Relaxed structures: InAlSe2

In InAlSe2, every Se atom was replaced by S or Te. Each began in the structure of InAlSe2, and the atoms and the lattice relaxed within its symmetry.

InAlSe2 (C2/c), relaxed in PBEsol (Quantum ESPRESSO):
{"group": "C2/c", "cell": {"a": 10.083, "b": 8.064, "c": 6.177, "beta": 127.39}, "sites": [["Al", "4e", 0, 0.4949, 0.75], ["In", "4e", 0, 0.0379, 0.25], ["Se", "8f", 0.1638, 0.3375, 0.1671]]}

InAlS2 (C2/c), relaxed in vdW-DF-C09 (SIESTA):
{"group": "C2/c", "cell": {"a": 9.74, "b": 7.746, "c": 6.039, "beta": 127.59}, "sites": [["Al", "4e", 0, 0.4926, 0.75], ["In", "4e", 0, 0.0318, 0.25], ["S", "8f", 0.1598, 0.3416, 0.1635]]}

InAlS2 (C2/c), held on the lattice of InAlSe2, relaxed in PBEsol (Quantum ESPRESSO):
{"group": "C2/c", "cell": {"a": 10.083, "b": 8.065, "c": 6.177, "beta": 127.39}, "sites": [["Al", "4e", 0, 0.4874, 0.75], ["In", "4e", 0, 0.0702, 0.25], ["S", "8f", 0.1499, 0.3521, 0.1611]]}

InAlS2 (C2/c), held on the lattice of InAlSe2, relaxed in r2SCAN (VASP):
{"group": "C2/c", "cell": {"a": 10.362, "b": 8.513, "c": 6.14, "beta": 126.11}, "sites": [["Al", "4e", 0, 0.4877, 0.25], ["In", "4e", 0, 0.0899, 0.75], ["S", "8f", 0.1411, 0.3582, 0.1272]]}

InAlS2 (C2/c), held on the lattice of InAlSe2, relaxed in vdW-DF-C09 (SIESTA):
{"group": "C2/c", "cell": {"a": 10.168, "b": 7.975, "c": 6.311, "beta": 128.33}, "sites": [["Al", "4e", 0, 0.489, 0.75], ["In", "4e", 0, 0.0522, 0.25], ["S", "8f", 0.1531, 0.3491, 0.1629]]}
